Relaxed structures: Ir2ZnGa

In Ir2ZnGa, every Zn atom was replaced by Mg, Al or Ti. Each began in the structure of Ir2ZnGa, and the atoms and the lattice relaxed within its symmetry.

Ir2ZnGa (Fm-3m), relaxed in WC (Quantum ESPRESSO):
{"group": "Fm-3m", "cell": {"a": 6.009}, "sites": [["Ga", "4b", 0, 0, 0.5], ["Ir", "8c", 0.25, 0.25, 0.25], ["Zn", "4a", 0, 0, 0]]}

Ir2ZnGa (Fm-3m), relaxed in MS0 (VASP):
{"group": "Fm-3m", "cell": {"a": 5.974}, "sites": [["Ga", "4b", 0, 0, 0.5], ["Ir", "8c", 0.25, 0.25, 0.25], ["Zn", "4a", 0, 0, 0]]}

Ir2ZnGa (Fm-3m), relaxed in rSCAN (VASP):
{"group": "Fm-3m", "cell": {"a": 6.025}, "sites": [["Ga", "4b", 0, 0, 0.5], ["Ir", "8c", 0.25, 0.25, 0.25], ["Zn", "4a", 0, 0, 0]]}

Ir2ZnGa (Fm-3m), relaxed in HSEsol (our DFT code):
{"group": "Fm-3m", "cell": {"a": 5.969}, "sites": [["Ga", "4b", 0, 0, 0.5], ["Ir", "8c", 0.25, 0.25, 0.25], ["Zn", "4a", 0, 0, 0]]}

Ir2MgGa (Fm-3m), relaxed in r2SCAN (our DFT code):
{"group": "Fm-3m", "cell": {"a": 6.081}, "sites": [["Ga", "4b", 0, 0, 0.5], ["Ir", "8c", 0.25, 0.25, 0.25], ["Mg", "4a", 0, 0, 0]]}

Ir2MgGa (Fm-3m), relaxed in WC (Quantum ESPRESSO):
{"group": "Fm-3m", "cell": {"a": 6.075}, "sites": [["Ga", "4b", 0, 0, 0.5], ["Ir", "8c", 0.25, 0.25, 0.25], ["Mg", "4a", 0, 0, 0]]}

Ir2MgGa (Fm-3m), relaxed in MS0 (VASP):
{"group": "Fm-3m", "cell": {"a": 6.049}, "sites": [["Ga", "4b", 0, 0, 0.5], ["Ir", "8c", 0.25, 0.25, 0.25], ["Mg", "4a", 0, 0, 0]]}

Ir2MgGa (Fm-3m), relaxed in rSCAN (VASP):
{"group": "Fm-3m", "cell": {"a": 6.082}, "sites": [["Ga", "4b", 0, 0, 0.5], ["Ir", "8c", 0.25, 0.25, 0.25], ["Mg", "4a", 0, 0, 0]]}

Ir2MgGa (Fm-3m), relaxed in HSE06 (our DFT code):
{"group": "Fm-3m", "cell": {"a": 6.071}, "sites": [["Ga", "4b", 0, 0, 0.5], ["Ir", "8c", 0.25, 0.25, 0.25], ["Mg", "4a", 0, 0, 0]]}

Ir2MgGa (Fm-3m), relaxed in HSEsol (our DFT code):
{"group": "Fm-3m", "cell": {"a": 6.028}, "sites": [["Ga", "4b", 0, 0, 0.5], ["Ir", "8c", 0.25, 0.25, 0.25], ["Mg", "4a", 0, 0, 0]]}

Ir2MgGa (Fm-3m), relaxed in LDA (SIESTA):
{"group": "Fm-3m", "cell": {"a": 6.039}, "sites": [["Ga", "4b", 0, 0, 0.5], ["Ir", "8c", 0.25, 0.25, 0.25], ["Mg", "4a", 0, 0, 0]]}

Ir2AlGa (Fm-3m), relaxed in r2SCAN (our DFT code):
{"group": "Fm-3m", "cell": {"a": 6.017}, "sites": [["Al", "4a", 0, 0, 0], ["Ga", "4b", 0, 0, 0.5], ["Ir", "8c", 0.25, 0.25, 0.25]]}

Ir2AlGa (Fm-3m), relaxed in WC (Quantum ESPRESSO):
{"group": "Fm-3m", "cell": {"a": 6.018}, "sites": [["Al", "4a", 0, 0, 0], ["Ga", "4b", 0, 0, 0.5], ["Ir", "8c", 0.25, 0.25, 0.25]]}

Ir2AlGa (Fm-3m), relaxed in MS0 (VASP):
{"group": "Fm-3m", "cell": {"a": 5.987}, "sites": [["Al", "4a", 0, 0, 0], ["Ga", "4b", 0, 0, 0.5], ["Ir", "8c", 0.25, 0.25, 0.25]]}

Ir2AlGa (Fm-3m), relaxed in rSCAN (VASP):
{"group": "Fm-3m", "cell": {"a": 6.023}, "sites": [["Al", "4a", 0, 0, 0], ["Ga", "4b", 0, 0, 0.5], ["Ir", "8c", 0.25, 0.25, 0.25]]}

Ir2AlGa (Fm-3m), relaxed in HSEsol (our DFT code):
{"group": "Fm-3m", "cell": {"a": 5.967}, "sites": [["Al", "4a", 0, 0, 0], ["Ga", "4b", 0, 0, 0.5], ["Ir", "8c", 0.25, 0.25, 0.25]]}

Ir2TiGa (Fm-3m), unstable to distortion according to a learned potential, relaxed in WC (Quantum ESPRESSO):
{"group": "Fm-3m", "cell": {"a": 6.113}, "sites": [["Ga", "4b", 0, 0, 0.5], ["Ir", "8c", 0.25, 0.25, 0.25], ["Ti", "4a", 0, 0, 0]]}

Ir2TiGa (Fm-3m), unstable to distortion according to a learned potential, relaxed in MS0 (VASP):
{"group": "Fm-3m", "cell": {"a": 6.101}, "sites": [["Ga", "4b", 0, 0, 0.5], ["Ir", "8c", 0.25, 0.25, 0.25], ["Ti", "4a", 0, 0, 0]]}

Ir2TiGa (Fm-3m), unstable to distortion according to a learned potential, relaxed in rSCAN (VASP):
{"group": "Fm-3m", "cell": {"a": 6.134}, "sites": [["Ga", "4b", 0, 0, 0.5], ["Ir", "8c", 0.25, 0.25, 0.25], ["Ti", "4a", 0, 0, 0]]}

Ir2TiGa (Fm-3m), unstable to distortion according to a learned potential, relaxed in HSEsol (our DFT code):
{"group": "Fm-3m", "cell": {"a": 6.073}, "sites": [["Ga", "4b", 0, 0, 0.5], ["Ir", "8c", 0.25, 0.25, 0.25], ["Ti", "4a", 0, 0, 0]]}

Ir2AlGa (Fm-3m), held on the lattice of Ir2ZnGa, relaxed in r2SCAN (our DFT code):
{"group": "Fm-3m", "cell": {"a": 6.017}, "sites": [["Al", "4a", 0, 0, 0], ["Ga", "4b", 0, 0, 0.5], ["Ir", "8c", 0.25, 0.25, 0.25]]}

Ir2AlGa (Fm-3m), held on the lattice of Ir2ZnGa, relaxed in PBEsol (our DFT code):
{"group": "Fm-3m", "cell": {"a": 5.999}, "sites": [["Al", "4a", 0, 0, 0], ["Ga", "4b", 0, 0, 0.5], ["Ir", "8c", 0.25, 0.25, 0.25]]}

Ir2AlGa (Fm-3m), held on the lattice of Ir2ZnGa, relaxed in WC (Quantum ESPRESSO):
{"group": "Fm-3m", "cell": {"a": 6.009}, "sites": [["Al", "4a", 0, 0, 0], ["Ga", "4b", 0, 0, 0.5], ["Ir", "8c", 0.25, 0.25, 0.25]]}

Ir2AlGa (Fm-3m), held on the lattice of Ir2ZnGa, relaxed in MS0 (VASP):
{"group": "Fm-3m", "cell": {"a": 5.974}, "sites": [["Al", "4a", 0, 0, 0], ["Ga", "4b", 0, 0, 0.5], ["Ir", "8c", 0.25, 0.25, 0.25]]}

Ir2AlGa (Fm-3m), held on the lattice of Ir2ZnGa, relaxed in rSCAN (VASP):
{"group": "Fm-3m", "cell": {"a": 6.025}, "sites": [["Al", "4a", 0, 0, 0], ["Ga", "4b", 0, 0, 0.5], ["Ir", "8c", 0.25, 0.25, 0.25]]}

Ir2AlGa (Fm-3m), held on the lattice of Ir2ZnGa, relaxed in HSE06 (our DFT code):
{"group": "Fm-3m", "cell": {"a": 6.016}, "sites": [["Al", "4a", 0, 0, 0], ["Ga", "4b", 0, 0, 0.5], ["Ir", "8c", 0.25, 0.25, 0.25]]}

Ir2AlGa (Fm-3m), held on the lattice of Ir2ZnGa, relaxed in HSEsol (our DFT code):
{"group": "Fm-3m", "cell": {"a": 5.969}, "sites": [["Al", "4a", 0, 0, 0], ["Ga", "4b", 0, 0, 0.5], ["Ir", "8c", 0.25, 0.25, 0.25]]}

Ir2AlGa (Fm-3m), held on the lattice of Ir2ZnGa, relaxed in LDA (SIESTA):
{"group": "Fm-3m", "cell": {"a": 5.97}, "sites": [["Al", "4a", 0, 0, 0], ["Ga", "4b", 0, 0, 0.5], ["Ir", "8c", 0.25, 0.25, 0.25]]}
